Relaxed structures: Cs2PdSb2

In Cs2PdSb2, one Pd atom in 6 was replaced by Cu or Pt. All runs used one cell of 30 atoms, in which the atoms and the lattice relaxed.

Cs2PdSb2 (C2/c), relaxed in r2SCAN:
{"group": "C2/c", "cell": {"a": 7.675, "b": 15.251, "c": 6.846, "beta": 90.06}, "sites": [["Cs", "4e", 0, 0.1991, 0.75], ["Cs", "4e", 0, 0.3999, 0.25], ["Pd", "4a", 0, 0, 0], ["Sb", "8f", 0.1816, 0.0992, 0.2502]]}

Cs2PdSb2 (C2/c), relaxed in PBEsol:
{"group": "C2/c", "cell": {"a": 7.47, "b": 15.102, "c": 6.704, "beta": 90.05}, "sites": [["Cs", "4e", 0, 0.1989, 0.75], ["Cs", "4e", 0, 0.3998, 0.25], ["Pd", "4a", 0, 0, 0], ["Sb", "8f", 0.187, 0.1001, 0.2502]]}

Cu substituting for Pd in Cs2PdSb2 (C2/c), 1 in 6, relaxed in r2SCAN:
{"group": "P-1", "cell": {"a": 10.305, "b": 10.839, "c": 10.903, "alpha": 88.53, "beta": 81.29, "gamma": 81.63}, "sites": [["Cs", "2i", 0.0827, 0.8806, 0.29], ["Cs", "2i", 0.0831, 0.4793, 0.687], ["Cs", "2i", 0.2504, 0.4456, 0.0492], ["Cs", "2i", 0.2527, 0.8469, 0.6518], ["Cs", "2i", 0.415, 0.2145, 0.6146], ["Cs", "2i", 0.4181, 0.8111, 0.021], ["Cu", "1a", 0, 0, 0], ["Pd", "1h", 0.5, 0.5, 0.5], ["Pd", "2i", 0.162, 0.1603, 0.1632], ["Pd", "2i", 0.3359, 0.332, 0.3306], ["Sb", "2i", 0.0394, 0.7573, 0.9605], ["Sb", "2i", 0.1285, 0.2129, 0.4054], ["Sb", "2i", 0.202, 0.1136, 0.9196], ["Sb", "2i", 0.296, 0.5767, 0.3784], ["Sb", "2i", 0.3682, 0.0877, 0.2844], ["Sb", "2i", 0.4622, 0.5412, 0.7448]]}

Cu substituting for Pd in Cs2PdSb2 (C2/c), 1 in 6, relaxed in PBEsol:
{"group": "P-1", "cell": {"a": 10.035, "b": 10.668, "c": 10.739, "alpha": 89.81, "beta": 81.48, "gamma": 81.92}, "sites": [["Cs", "2i", 0.0824, 0.8803, 0.2915], ["Cs", "2i", 0.0848, 0.4818, 0.6804], ["Cs", "2i", 0.2469, 0.4486, 0.0512], ["Cs", "2i", 0.2546, 0.8451, 0.6474], ["Cs", "2i", 0.414, 0.2143, 0.6145], ["Cs", "2i", 0.4206, 0.8107, 0.0215], ["Cu", "1a", 0, 0, 0], ["Pd", "1h", 0.5, 0.5, 0.5], ["Pd", "2i", 0.1645, 0.1582, 0.1611], ["Pd", "2i", 0.3372, 0.3319, 0.3295], ["Sb", "2i", 0.0445, 0.76, 0.9568], ["Sb", "2i", 0.1253, 0.2142, 0.406], ["Sb", "2i", 0.2051, 0.1103, 0.916], ["Sb", "2i", 0.2932, 0.5794, 0.3785], ["Sb", "2i", 0.3743, 0.085, 0.282], ["Sb", "2i", 0.4563, 0.5427, 0.7478]]}

Pt substituting for Pd in Cs2PdSb2 (C2/c), 1 in 6, relaxed in r2SCAN:
{"group": "P-1", "cell": {"a": 10.297, "b": 10.93, "c": 10.943, "alpha": 87.91, "beta": 80.94, "gamma": 80.99}, "sites": [["Cs", "2i", 0.0832, 0.4837, 0.6827], ["Cs", "2i", 0.0838, 0.8853, 0.2808], ["Cs", "2i", 0.2497, 0.8537, 0.6469], ["Cs", "2i", 0.2498, 0.4501, 0.0512], ["Cs", "2i", 0.4155, 0.8153, 0.0171], ["Cs", "2i", 0.416, 0.218, 0.6173], ["Pd", "1h", 0.5, 0.5, 0.5], ["Pd", "2i", 0.1689, 0.1699, 0.1687], ["Pd", "2i", 0.3332, 0.334, 0.3344], ["Pt", "1a", 0, 0, 0], ["Sb", "2i", 0.0378, 0.7582, 0.9519], ["Sb", "2i", 0.13, 0.2106, 0.4122], ["Sb", "2i", 0.2049, 0.1215, 0.9264], ["Sb", "2i", 0.2967, 0.5774, 0.3769], ["Sb", "2i", 0.3725, 0.0907, 0.2905], ["Sb", "2i", 0.4614, 0.5453, 0.7428]]}

Pt substituting for Pd in Cs2PdSb2 (C2/c), 1 in 6, relaxed in PBEsol:
{"group": "P-1", "cell": {"a": 10.031, "b": 10.77, "c": 10.779, "alpha": 89.15, "beta": 80.75, "gamma": 80.8}, "sites": [["Cs", "2i", 0.083, 0.4848, 0.6815], ["Cs", "2i", 0.0838, 0.8855, 0.2804], ["Cs", "2i", 0.2493, 0.8521, 0.6489], ["Cs", "2i", 0.2502, 0.45, 0.0512], ["Cs", "2i", 0.4153, 0.8169, 0.0158], ["Cs", "2i", 0.4163, 0.2182, 0.6168], ["Pd", "1h", 0.5, 0.5, 0.5], ["Pd", "2i", 0.1691, 0.1703, 0.1684], ["Pd", "2i", 0.3329, 0.334, 0.3343], ["Pt", "1a", 0, 0, 0], ["Sb", "2i", 0.0415, 0.7547, 0.9507], ["Sb", "2i", 0.1259, 0.212, 0.4148], ["Sb", "2i", 0.2092, 0.1205, 0.9233], ["Sb", "2i", 0.2926, 0.58, 0.3784], ["Sb", "2i", 0.3765, 0.088, 0.2888], ["Sb", "2i", 0.4576, 0.5471, 0.7455]]}
